Relaxed structures: TiGe3O8

In TiGe3O8, every Ti atom was replaced by Sn or Hf. Each began in the structure of TiGe3O8, and the atoms and the lattice relaxed within its symmetry.

SnGe3O8 (Immm), relaxed in PBE (VASP):
{"group": "Immm", "cell": {"a": 5.993, "b": 6.429, "c": 6.531}, "sites": [["Ge", "2d", 0, 0.5, 0], ["Ge", "4e", 0.2474, 0, 0], ["O", "4i", 0, 0, 0.185], ["O", "4j", 0, 0.5, 0.3118], ["O", "8n", 0.2336, 0.3012, 0], ["Sn", "2c", 0, 0, 0.5]]}

HfGe3O8 (Immm), relaxed in PBE (VASP):
{"group": "Immm", "cell": {"a": 6.013, "b": 6.423, "c": 6.566}, "sites": [["Ge", "2d", 0, 0.5, 0], ["Ge", "4e", 0.2445, 0, 0], ["Hf", "2c", 0, 0, 0.5], ["O", "4i", 0, 0, 0.1867], ["O", "4j", 0, 0.5, 0.312], ["O", "8n", 0.233, 0.3005, 0]]}

HfGe3O8 (Immm), held on the lattice of TiGe3O8, relaxed in PBE (VASP):
{"group": "Immm", "cell": {"a": 5.868, "b": 6.384, "c": 6.418}, "sites": [["Ge", "2d", 0, 0.5, 0], ["Ge", "4e", 0.2456, 0, 0], ["Hf", "2c", 0, 0, 0.5], ["O", "4i", 0, 0, 0.1868], ["O", "4j", 0, 0.5, 0.3096], ["O", "8n", 0.2329, 0.2982, 0]]}
